Relaxed structures: HfTiO4

One point defect at a time was put into HfTiO4: O vacancy (next to 2 Hf and 1 Ti); Ti vacancy; Hf vacancy. The perfect cell has 24 atoms. Its lattice was held, and the atoms relaxed.

HfTiO4 (P21/m), relaxed in r2SCAN (VASP):
{"group": "P2_1/m", "cell": {"a": 6.09, "b": 3.593, "c": 6.806, "beta": 113.8}, "sites": [["Hf", "2e", 0.23, 0.25, 0.2131], ["O", "2e", 0.0761, 0.25, 0.8853], ["O", "2e", 0.139, 0.25, 0.465], ["O", "2e", 0.3902, 0.75, 0.2989], ["O", "2e", 0.4242, 0.75, 0.8309], ["Ti", "2e", 0.3029, 0.25, 0.7428]]}

HfTiO4 (P21/m), relaxed in PBE (GPAW):
{"group": "P2_1/m", "cell": {"a": 6.115, "b": 3.642, "c": 6.93, "beta": 111.84}, "sites": [["Hf", "2e", 0.2265, 0.25, 0.2061], ["O", "2e", 0.0791, 0.25, 0.8839], ["O", "2e", 0.1487, 0.25, 0.4684], ["O", "2e", 0.382, 0.75, 0.2899], ["O", "2e", 0.4209, 0.75, 0.8233], ["Ti", "2e", 0.3054, 0.25, 0.7369]]}

A neutral O vacancy (next to 2 Hf and 1 Ti) in HfTiO4 (P21/m), 24-atom cell, relaxed in r2SCAN (VASP):
23
Lattice="6.062 3.5933 -0.5874 -6.062 3.5933 0.5874 -2.7277 0 6.5202" pbc="T T T"
O 0.849 2.695 0.593
O 0.761 6.288 0.712
O 3.218 4.464 0.788
Ti 2.702 2.695 1.296
Hf -0.716 0.832 1.377
O -2.844 4.519 1.375
Hf -0.716 4.558 1.377
Ti -3.295 2.695 1.915
O -1.335 2.695 1.965
O 0.65 4.545 2.852
O 2.719 2.695 3.046
O -5.412 4.438 3.44
O -3.422 2.695 3.653
O -1.365 0.88 4.556
O -1.365 4.51 4.556
Ti 0.616 4.506 4.593
Hf -2.039 2.695 5.113
O 0.187 2.695 5.147
Ti -5.446 4.478 5.181
Hf -2.091 6.288 5.166
O -3.588 0.867 5.871
O -5.87 2.695 5.872
O -3.588 4.523 5.871

A neutral O vacancy (next to 2 Hf and 1 Ti) in HfTiO4 (P21/m), 24-atom cell, relaxed in PBE (GPAW):
23
Lattice="6.0778 3.6416 -0.6761 -6.0778 3.6416 0.6761 -2.8046 0 6.7844" pbc="T T T"
O 0.899 2.731 0.615
O 0.746 6.373 0.727
O 3.228 4.507 0.816
Hf -0.723 0.815 1.386
Ti 2.725 2.731 1.352
Hf -0.723 4.648 1.386
O -2.85 4.597 1.493
O -1.314 2.731 1.943
Ti -3.243 2.731 2.025
O 0.547 4.662 2.984
O 2.719 2.731 3.11
O -5.531 4.442 3.66
O -3.381 2.731 3.759
Ti 0.523 4.573 4.729
O -1.442 0.893 4.814
O -1.442 4.569 4.814
O 0.125 2.731 5.26
Hf -2.104 2.731 5.371
Ti -5.554 4.531 5.405
Hf -2.163 6.373 5.411
O -3.686 0.894 6.109
O -5.957 2.731 6.125
O -3.686 4.568 6.109

A neutral Ti vacancy in HfTiO4 (P21/m), 24-atom cell, spin-polarized, relaxed in r2SCAN (VASP):
23
Lattice="6.062 3.5933 -0.5874 -6.062 3.5933 0.5874 -2.7277 0 6.5202" pbc="T T T"
O 0.878 2.345 0.707
O 3.136 4.492 0.698
Hf -0.646 0.898 1.157
Ti 2.713 2.691 1.268
O -5.184 3.045 1.294
O -2.84 4.492 1.453
Hf -0.73 4.492 1.614
O -1.332 2.614 1.938
Ti -3.349 2.699 1.855
O -1.332 6.369 1.938
O 0.773 4.492 2.855
O 2.672 2.701 3.043
O -3.39 2.689 3.63
O -5.794 4.492 4.006
O -0.785 0.898 4.067
O -1.482 4.492 4.085
Ti 0.484 4.492 4.626
Hf -2.149 2.89 5.186
Hf -2.149 6.093 5.186
O -0.108 2.866 5.345
O -3.535 0.898 5.697
O -6.17 2.524 5.933
O -3.021 4.492 6.117

A neutral Ti vacancy in HfTiO4 (P21/m), 24-atom cell, spin-polarized, relaxed in PBE (GPAW):
23
Lattice="6.0778 3.6416 -0.6761 -6.0778 3.6416 0.6761 -2.8046 0 6.7844" pbc="T T T"
O 0.883 2.403 0.736
O 3.066 4.552 0.682
Hf -0.65 0.91 1.189
Ti 2.722 2.755 1.344
O -5.195 3.059 1.413
Hf -0.77 4.552 1.62
O -2.884 4.552 1.651
O -1.359 2.645 1.968
Ti -3.356 2.707 2.02
O -1.359 6.459 1.968
O 0.623 4.552 3.027
O 2.716 2.877 3.11
O -3.362 2.585 3.786
O -5.62 4.552 4.04
O -0.552 0.91 4.074
O -1.637 4.552 4.36
Ti 0.336 4.552 4.795
Hf -2.249 2.926 5.453
O -0.204 2.878 5.498
Hf -2.249 6.178 5.453
O -3.651 0.91 5.978
O -6.281 2.585 6.174
O -3.179 4.552 6.373

A neutral Hf vacancy in HfTiO4 (P21/m), 24-atom cell, spin-polarized, relaxed in PBE (GPAW) (doubtful):
23
Lattice="6.0778 3.6416 -0.6761 -6.0778 3.6416 0.6761 -2.8046 0 6.7844" pbc="T T T"
O 0.913 6.373 0.619
O 3.162 4.559 0.692
O 0.775 2.731 0.853
Ti 2.641 2.731 1.127
Hf -0.637 0.962 1.441
O -2.916 4.545 1.368
Hf -0.637 4.5 1.441
Ti -3.368 2.731 1.752
O -1.325 6.373 1.926
O -1.396 2.731 2.226
O 2.589 2.731 2.906
O 0.73 4.711 2.996
O -3.823 2.731 3.678
O -5.348 4.393 3.672
Ti 0.516 4.555 4.791
O -1.275 0.558 4.859
O -1.275 4.905 4.859
O 0.257 2.731 5.282
Hf -2.586 6.373 5.372
O 2.345 4.326 5.528
Ti -5.561 4.549 5.467
O -3.733 4.778 6.204
O -5.532 2.731 6.302
